Crystal record: Nb2CoNiSi2 (R-3m)

Nb2CoNiSi2 was built from W2CoNiSi2 (R-3m; itself made from CoSi2 by substitution) by replacing W by Nb.

PBEsol: plane-wave DFT (GPAW), gave the structure
SevenNet-l3i5: machine-learned potential, relaxed for itself
r2SCAN: meta-GGA DFT (VASP), at the PBEsol geometry

Computing times, on virtual CPUs of a shared server
Method | k-points | One run
PBEsol (GPAW) | 11×11×11 | 4.7 min on 8 CPUs
r2SCAN (VASP) | 11×11×11 | not given
SevenNet-l3i5 | n/a | under 1 s on 1 CPU
One run is the wall time to compute the 6-atom cell from scratch, at fixed geometry with those k-points, plus any analysis of its bands, orbitals and charges, which differs between methods.

A machine-learned potential finds that this structure, once disturbed, distorts and gains at least 36 meV per atom. The density of states is a broadened average over interpolated bands, and can be 20% or more from the value at the Fermi level itself. The orbitals' densities at the program's own Fermi level add up to more than the PBEsol density of states. Two such values in three are over 10% too low, and some by half. The properties listed below are for a state with no moment on Co or Ni.

The crystal is trigonal, R-3m (No. 166, hexagonal axes), with a = 3.769 Å, c = 22.034 Å. Its sites are Si 6c (0, 0, 0.1268); Co 3a (0, 0, 0); Ni 3b (0, 0, 1/2); Nb 6c (0, 0, 0.3820).

At 0 K, SevenNet-l3i5 finds it unstable, with imaginary vibration in a supercell of 24 atoms (down to 90i cm⁻¹).

Property | Method and value
Formation energy (eV/atom) | PBEsol gives −0.192, SevenNet-l3i5 gives −0.246
Volume per atom (Å³) | PBEsol gives 15.06, SevenNet-l3i5 gives 15.50
Bulk modulus (GPa) | SevenNet-l3i5 gives 173
Density of states at E_F (states/eV per atom) | PBEsol gives 0.50, r2SCAN gives 0.39

It has no band gap in PBEsol, and the states at the Fermi level are mainly Co d and Nb d.